Relaxed structures from a DFT study of interstitial P in BAs (F-43m)

They can include metastable forms, forms that only their symmetry keeps from distorting, and reference structures, such as a clean host or a free molecule. Many lattices were held, and may come from another functional.

A supercell with the defect (32 As, 32 B and 1 P atoms, charge -1), relaxed in r2SCAN:
65
Lattice="0 9.573 0 -9.573 0 0 0 0 9.573" pbc="T T T"
B -7.09 7.053 0.221
B -0.109 0.092 0.329
As -3.601 1.195 1.162
As -5.99 3.58 1.172
As -1.207 3.6 1.173
As -8.385 5.925 1.248
As -3.578 5.98 1.183
As -8.408 1.313 1.339
As -5.888 8.341 1.3
As -1.271 8.37 1.288
B -7.16 0.019 2.434
B -2.452 0.008 2.412
B -4.783 2.392 2.367
B -7.181 4.761 2.396
B -2.395 4.779 2.375
B -4.723 7.16 2.438
B -0.018 7.16 2.415
B -0.026 2.491 2.453
As -5.961 1.222 3.595
As -1.231 1.226 3.569
As -8.38 3.64 3.589
As -3.593 3.586 3.582
As -5.967 5.959 3.57
As -1.215 5.965 3.593
As -8.38 8.377 3.581
As -3.597 8.386 3.588
B -0.031 0.024 4.722
B -7.162 2.482 4.718
B -7.164 7.154 4.741
B -2.459 7.164 4.729
B -4.749 0.007 4.763
B -2.405 2.395 4.799
B -4.788 4.778 4.79
B -0.003 4.771 4.776
As -8.363 1.304 5.827
As -8.365 5.935 5.919
As -5.929 8.36 5.882
As -1.291 8.352 5.863
As -3.589 1.196 6.001
As -5.977 3.596 5.989
As -1.195 3.586 5.993
As -3.602 5.981 5.981
B -7.149 0.036 6.84
B -0.048 7.114 6.946
B -9.549 2.379 7.166
B -4.804 2.378 7.193
B -7.186 4.792 7.178
B -2.381 4.804 7.185
B -4.802 7.189 7.173
B -2.386 9.547 7.171
P -8.765 8.727 7.357
As -6.065 1.12 8.34
As -1.153 6.032 8.35
As -1.133 1.127 8.386
As -8.379 3.59 8.367
As -3.587 3.587 8.369
As -6.01 6.004 8.385
As -3.594 8.374 8.367
As -8.016 8.722 9.314
B -2.379 2.376 9.542
B -7.212 2.377 9.569
B -9.568 4.797 9.556
B -4.79 4.791 9.556
B -2.383 7.194 9.564
B -4.804 9.546 9.562

A supercell with the defect (108 As, 108 B and 1 P atoms, charge -1), relaxed in r2SCAN:
217
Lattice="0 14.3596 0 -14.3596 0 0 0 0 14.3596" pbc="T T T"
B -4.783 0 0
B -12.001 2.372 0.009
B -0.002 4.785 0
B -11.965 7.182 0
B -7.179 7.179 -0.001
B -14.344 9.588 0.001
B -9.582 9.585 0.001
B -7.181 11.964 -0.001
B -2.375 11.987 0.005
B -9.593 14.328 0.004
B -11.868 11.826 0.265
B -0.11 0.088 0.35
As -8.391 1.187 1.186
As -3.587 1.195 1.202
As -10.78 3.575 1.188
As -5.987 3.588 1.191
As -1.202 3.596 1.206
As -13.164 5.982 1.194
As -8.377 5.978 1.193
As -3.593 5.987 1.193
As -10.772 8.375 1.205
As -5.978 8.373 1.194
As -1.196 8.385 1.189
As -8.366 10.766 1.209
As -3.58 10.773 1.191
As -5.983 13.163 1.194
As -13.166 10.695 1.295
As -10.664 13.125 1.335
As -1.275 13.156 1.321
As -13.194 1.311 1.362
B -7.181 -0.001 2.391
B -9.576 2.39 2.392
B -4.789 2.395 2.387
B -11.968 4.787 2.393
B -7.179 4.786 2.389
B -2.4 4.794 2.389
B -9.569 7.177 2.389
B -4.787 7.178 2.39
B 0.001 7.182 2.391
B -7.172 9.565 2.391
B -2.392 9.574 2.395
B -0.013 11.948 2.445
B -4.786 11.968 2.393
B -11.948 0.015 2.457
B -2.454 0.003 2.465
B -0.024 2.488 2.497
B -11.964 9.523 2.457
B -9.491 11.942 2.488
As -10.755 1.208 3.625
As -5.987 1.199 3.583
As -1.218 1.215 3.622
As -13.166 3.641 3.641
As -8.376 3.59 3.584
As -3.596 3.595 3.586
As -10.767 5.981 3.585
As -5.984 5.982 3.588
As -1.201 5.989 3.586
As -13.163 8.347 3.62
As -8.372 8.371 3.588
As -3.592 8.374 3.587
As -10.756 10.751 3.62
As -5.979 10.766 3.587
As -1.208 10.755 3.62
As -13.163 13.163 3.617
As -8.334 13.161 3.633
As -3.627 13.165 3.628
B -9.552 0.004 4.804
B -4.813 0.004 4.799
B -0.008 0.008 4.798
B -11.962 2.414 4.803
B -7.177 2.397 4.78
B -2.412 2.407 4.801
B -9.569 4.789 4.78
B -4.789 4.788 4.786
B -0.003 4.823 4.809
B -11.964 7.165 4.793
B -7.178 7.178 4.786
B -2.397 7.179 4.783
B -9.563 9.558 4.8
B -4.788 9.569 4.783
B -0.004 9.557 4.8
B -11.96 11.96 4.799
B -7.155 11.964 4.803
B -2.41 11.963 4.799
As -13.164 1.207 5.983
As -8.36 1.204 5.986
As -3.611 1.205 5.981
As -10.763 3.606 5.986
As -5.985 3.592 5.983
As -1.207 3.608 5.981
As -13.164 6 5.986
As -8.375 5.982 5.984
As -3.593 5.984 5.984
As -10.764 8.361 5.982
As -5.983 8.374 5.984
As -1.204 8.364 5.986
As -13.163 10.76 5.983
As -8.364 10.763 5.982
As -3.602 10.763 5.987
As -10.76 13.163 5.984
As -5.986 13.163 5.987
As -1.208 13.164 5.983
B -11.96 0.007 7.168
B -7.161 0.003 7.172
B -2.417 0.006 7.16
B -9.558 2.405 7.168
B -4.793 2.398 7.187
B -0.005 2.416 7.162
B -11.964 4.82 7.16
B -7.179 4.788 7.181
B -2.399 4.792 7.187
B -9.569 7.177 7.184
B -4.788 7.179 7.181
B -0.002 7.171 7.176
B -11.962 9.556 7.165
B -7.177 9.569 7.185
B -2.402 9.561 7.17
B -9.557 11.962 7.167
B -4.81 11.966 7.165
B -0.006 11.961 7.167
As -10.754 1.214 8.348
As -1.217 1.211 8.337
As -13.163 3.641 8.327
As -10.758 10.752 8.344
As -1.21 10.756 8.35
As -13.164 13.163 8.349
As -8.348 13.165 8.346
As -3.632 13.163 8.336
As -5.984 1.2 8.384
As -8.373 3.594 8.382
As -3.594 3.592 8.383
As -10.767 5.988 8.381
As -5.983 5.982 8.379
As -1.201 5.986 8.384
As -13.164 8.354 8.353
As -8.374 8.373 8.381
As -3.594 8.373 8.38
As -5.987 10.767 8.382
B -9.525 0.003 9.512
B -0.022 0.021 9.5
B -11.947 2.484 9.473
B 0 9.535 9.52
B -11.95 11.942 9.515
B -2.469 11.95 9.481
B -4.788 0 9.574
B -7.181 2.394 9.58
B -2.393 2.392 9.572
B -9.568 4.793 9.578
B -4.788 4.787 9.578
B 0 4.79 9.572
B -11.967 7.182 9.576
B -7.178 7.178 9.577
B -2.396 7.182 9.58
B -9.573 9.572 9.571
B -4.791 9.568 9.578
B -7.181 11.968 9.575
As -13.145 1.308 10.601
As -1.293 13.139 10.632
As -13.152 10.708 10.679
As -10.707 13.147 10.651
As -8.383 1.194 10.767
As -3.58 1.19 10.778
As -10.769 3.595 10.761
As -5.982 3.587 10.776
As -1.191 3.579 10.777
As -13.163 5.983 10.773
As -8.373 5.984 10.774
As -3.589 5.98 10.775
As -10.769 8.381 10.776
As -5.986 8.374 10.773
As -1.192 8.381 10.766
As -8.386 10.771 10.776
As -3.595 10.772 10.759
As -5.985 13.163 10.773
B -11.929 0.04 11.615
B -0.047 11.895 11.71
B -7.185 0 11.966
B -14.329 2.375 11.953
B -9.604 2.367 11.971
B -4.781 2.39 11.97
B -11.966 4.784 11.966
B -7.183 4.782 11.971
B -2.391 4.781 11.968
B -9.571 7.181 11.969
B -4.782 7.184 11.968
B 0 7.183 11.967
B -11.976 9.582 11.965
B -7.183 9.573 11.968
B -2.369 9.602 11.968
B -9.591 11.981 11.962
B -4.785 11.966 11.967
B -2.377 14.331 11.957
P -13.528 13.492 12.149
As -10.859 1.11 13.133
As -1.141 10.826 13.143
As -1.125 1.122 13.182
As -5.985 1.194 13.163
As -13.165 3.584 13.162
As -8.393 3.574 13.154
As -3.578 3.578 13.171
As -10.77 5.981 13.163
As -5.982 5.982 13.164
As -1.197 5.983 13.163
As -13.162 8.382 13.163
As -8.38 8.38 13.17
As -3.578 8.39 13.158
As -10.802 10.796 13.184
As -5.983 10.768 13.163
As -8.383 13.16 13.163
As -3.585 13.163 13.162
As -12.816 13.478 14.122
B -7.188 2.389 14.356
B -2.368 2.371 14.352
B -9.577 4.779 14.358
B -4.784 4.783 14.356
B -2.393 7.184 14.356
B -4.781 9.575 14.358

A supercell with the defect (32 As, 32 B and 1 P atoms, charge -1), relaxed in HSE06 with r2SCAN's correction to the forces for the k-mesh:
65
Lattice="0 9.5368 0 -9.5368 0 0 0 0 9.5368" pbc="T T T"
B -7.182 2.366 0.004
B -2.371 7.165 -0.001
B -7.058 7.025 0.228
B -0.108 0.094 0.336
As -3.587 1.187 1.167
As -5.967 3.563 1.177
As -1.201 3.583 1.178
As -3.564 5.954 1.189
As -8.375 1.307 1.345
As -8.353 5.901 1.253
As -5.863 8.306 1.306
As -1.266 8.335 1.294
B -7.132 0.017 2.429
B -2.44 0.007 2.411
B -4.762 2.382 2.365
B -7.151 4.742 2.394
B -2.383 4.759 2.374
B -4.702 7.13 2.438
B -0.014 7.133 2.414
B -0.025 2.481 2.454
As -5.939 1.213 3.591
As -1.225 1.218 3.566
As -8.347 3.625 3.586
As -3.578 3.569 3.578
As -5.944 5.933 3.567
As -1.21 5.939 3.589
As -8.347 8.343 3.578
As -3.583 8.352 3.585
B -0.026 0.02 4.716
B -7.132 2.472 4.707
B -7.135 7.127 4.731
B -2.448 7.134 4.718
B -4.729 0.006 4.753
B -2.393 2.385 4.789
B -4.767 4.758 4.78
B -0.002 4.753 4.768
As -8.33 1.297 5.814
As -1.288 8.316 5.85
As -8.332 5.912 5.907
As -5.906 8.324 5.87
As -3.575 1.188 5.989
As -5.954 3.578 5.977
As -1.19 3.569 5.981
As -3.588 5.954 5.968
B -7.115 0.039 6.824
B -0.049 7.085 6.929
B -9.51 2.369 7.147
B -4.785 2.367 7.175
B -7.156 4.774 7.159
B -2.37 4.785 7.167
B -4.78 7.16 7.154
B -2.374 9.509 7.152
P -8.737 8.701 7.337
As -6.042 1.113 8.319
As -8.347 3.574 8.346
As -3.574 3.57 8.347
As -1.149 6.006 8.328
As -3.579 8.339 8.346
As -1.128 1.12 8.364
As -5.985 5.978 8.363
As -7.982 8.691 9.29
B -2.367 2.366 9.513
B -9.53 4.779 9.528
B -4.769 4.771 9.528
B -4.785 9.508 9.533

A supercell with the defect (32 As, 32 B and 1 P atoms, charge -1), relaxed in PBEsol with r2SCAN's correction to the forces for the k-mesh:
65
Lattice="0 9.5552 0 -9.5552 0 0 0 0 9.5552" pbc="T T T"
B -7.195 2.372 0.005
B -2.378 7.177 0
B -7.069 7.034 0.221
B -0.107 0.093 0.325
As -3.592 1.19 1.168
As -5.978 3.571 1.179
As -1.205 3.588 1.179
As -3.571 5.963 1.191
As -8.391 1.312 1.347
As -8.371 5.913 1.254
As -5.87 8.322 1.31
As -1.267 8.347 1.292
B -7.146 0.015 2.43
B -2.442 0.008 2.414
B -4.77 2.386 2.369
B -7.163 4.753 2.398
B -2.388 4.767 2.379
B -4.709 7.139 2.446
B -0.013 7.147 2.418
B -0.028 2.487 2.46
As -5.95 1.215 3.596
As -1.227 1.219 3.574
As -8.363 3.634 3.592
As -3.585 3.575 3.585
As -5.957 5.945 3.576
As -1.212 5.949 3.594
As -8.363 8.359 3.586
As -3.591 8.369 3.592
B -0.026 0.019 4.73
B -7.141 2.48 4.714
B -7.151 7.141 4.744
B -2.456 7.142 4.724
B -4.741 0.008 4.764
B -2.398 2.389 4.799
B -4.776 4.766 4.789
B -0.003 4.763 4.778
As -8.346 1.306 5.826
As -8.348 5.924 5.923
As -5.919 8.339 5.887
As -1.297 8.331 5.859
As -3.583 1.192 6.001
As -5.963 3.585 5.989
As -1.193 3.577 5.993
As -3.595 5.964 5.981
B -7.133 0.039 6.851
B -0.053 7.097 6.953
B -9.529 2.376 7.16
B -4.79 2.375 7.188
B -7.168 4.78 7.173
B -2.375 4.794 7.181
B -4.789 7.173 7.168
B -2.38 9.527 7.164
P -8.774 8.727 7.34
As -6.05 1.119 8.337
As -1.154 6.014 8.348
As -1.13 1.122 8.375
As -8.363 3.581 8.362
As -3.579 3.577 8.363
As -5.994 5.986 8.377
As -3.586 8.355 8.362
As -7.977 8.718 9.306
B -2.372 2.371 9.53
B -9.55 4.786 9.547
B -4.777 4.779 9.545
B -4.792 9.527 9.553
